Crystal record: Zr10AlCd6Sn (P-31m)

Zr10AlCd6Sn was derived from Zr10AlPb6Sn (P-31m; itself made from Zr5AlPb3 by substitution) by replacing Pb by Cd.

Method
The geometry is from r2SCAN (VASP, 450 eV cutoff) under symmetry constraints. Single-point runs followed with AM05 (VASP). Values from PBEsol (GPAW) and the machine-learned potential SevenNet-l3i5 follow a separate relaxation.

Computing times, on virtual CPUs of a shared Intel Xeon server
Method | k-points | One run
r2SCAN (VASP) | 4×4×5 | not given
PBEsol (GPAW) | 4×4×5 | 4.6 min on 8 CPUs
AM05 (VASP) | 4×4×5 | not given
SevenNet-l3i5 | n/a | under 1 s on 1 CPU
One run is the wall time to compute the 18-atom cell from scratch, at fixed geometry with those k-points, plus any analysis of its bands, orbitals and charges, which differs between methods.

The density of states is a broadened average over interpolated bands, and can be 20% or more from the value at the Fermi level itself.

Structure
The crystal is trigonal, P-31m (No. 162), with a = 8.800 Å, c = 5.860 Å. Its sites are Al 1b (0, 0, 1/2); Zr 2d (1/3, 2/3, 1/2), 2c (1/3, 2/3, 0), 6k (0, 0.7192, 0.262); Sn 1a (0, 0, 0); Cd 6k (0, 0.3817, 0.244).

Stability
At 0 K, SevenNet-l3i5 finds almost no stiffness against one strain.

Properties
Formation energy (eV/atom): r2SCAN gives −0.141, PBEsol gives −0.159, SevenNet-l3i5 gives −0.143
Volume per atom (Å³): r2SCAN gives 21.83, PBEsol gives 20.97, SevenNet-l3i5 gives 21.98
Density of states within 0.4 eV of E_F (states/eV per atom): r2SCAN gives 1.05, PBEsol gives 1.11, AM05 gives 1.14

It has no band gap in r2SCAN, and the states at the Fermi level are mainly Zr d.